Relaxed structures: MgF2

The amount of O in MgF2 was varied, by putting it in place of one F atom in cells of 27 and 9 atoms. In each cell the atoms and the lattice relaxed.

MgF2 (P3121), relaxed in r2SCAN (VASP):
{"group": "P3_121", "cell": {"a": 5.865, "c": 6.471}, "sites": [["F", "6c", 0.1955, 0.7628, 0.4845], ["Mg", "3a", 0, 0.4881, "2/3"]]}

O substituting for F in MgF2 (P3121), 5.56% O, spin-polarized, relaxed in r2SCAN (VASP):
27
Lattice="2.9175 -5.1006 -6.4945 -5.8513 0.0277 -6.5236 2.9087 5.1397 -6.5298" pbc="T T T"
Mg -1.474 2.558 -15.231
F 0.072 2.247 -14.25
F 0.093 -2.09 -14.041
Mg -1.451 -2.392 -13.05
F 3.89 -0.999 -12.004
F -1.939 -0.942 -11.995
F 1.833 1.218 -11.927
O -1.171 -3.868 -11.799
Mg 2.827 0.04 -10.889
Mg -2.993 0.04 -10.818
F 1.789 -1.142 -9.899
F -4.03 -1.161 -9.849
F -0.964 3.876 -9.83
F 0.986 -4.041 -9.717
F 3.82 1.068 -9.704
F -1.976 1.032 -9.622
Mg 1.483 -2.549 -8.724
Mg -1.417 2.516 -8.653
F 3.034 -2.796 -7.731
F 0.084 2.179 -7.613
F 0.09 -2.199 -7.548
F 3.011 2.918 -7.506
Mg -1.445 -2.511 -6.55
Mg 1.492 2.606 -6.479
F -1.965 -1.033 -5.552
F 1.867 1.221 -5.299
Mg -2.951 -0.027 -4.338

O substituting for F in MgF2 (P3121), 5.56% O, spin-polarized, relaxed in PBEsol (Quantum ESPRESSO):
27
Lattice="2.9496 -5.1435 -6.5323 -5.8946 0.024 -6.5492 2.9422 5.1779 -6.5632" pbc="T T T"
Mg -1.472 2.577 -15.301
F 0.073 2.275 -14.295
F 0.094 -2.106 -14.131
Mg -1.444 -2.416 -13.112
F 3.934 -1.034 -12.054
F -1.942 -0.966 -12.042
F 1.876 1.207 -11.987
O -1.124 -3.901 -11.875
Mg -3.009 0.035 -10.876
Mg 2.876 0.027 -10.937
F -4.041 -1.172 -9.888
F 1.836 -1.155 -9.927
F -0.97 3.917 -9.888
F 1.003 -4.069 -9.766
F 3.875 1.081 -9.761
F -1.998 1.061 -9.686
Mg 1.502 -2.575 -8.759
Mg -1.434 2.549 -8.708
F 3.056 -2.824 -7.751
F 0.078 2.219 -7.661
F 0.087 -2.237 -7.587
F 3.027 2.929 -7.562
Mg -1.449 -2.545 -6.571
Mg 1.503 2.62 -6.523
F -1.957 -1.063 -5.552
F 1.89 1.212 -5.355
Mg -2.957 -0.03 -4.358

O substituting for F in MgF2 (P3121), 16.7% O, spin-polarized, relaxed in r2SCAN (VASP):
9
Lattice="5.8267 -0.0208 0.0364 -2.9322 5.1219 -0.1047 0.0409 -0.1064 6.7055" pbc="T T T"
F 0.947 3.97 1.043
O 1.823 1.078 1.129
Mg -0.036 5.056 2.189
F -1.008 3.929 3.306
F 3.911 1.027 3.403
Mg -1.403 2.493 4.415
F 0.111 2.154 5.434
F 3.005 2.821 5.6
Mg 1.5 2.468 6.632

O substituting for F in MgF2 (P3121), 16.7% O, spin-polarized, relaxed in PBEsol (Quantum ESPRESSO):
9
Lattice="5.8731 0.0014 0.0388 -2.9361 5.1411 -0.0935 0.0433 -0.09 6.7429" pbc="T T T"
O 1.854 1.102 1.148
F 0.969 3.992 1.059
Mg -0.002 5.094 2.22
F -0.976 3.964 3.349
F 3.955 1.07 3.411
Mg -1.408 2.513 4.442
F 0.102 2.174 5.489
F 3.018 2.853 5.613
Mg 1.516 2.499 6.67
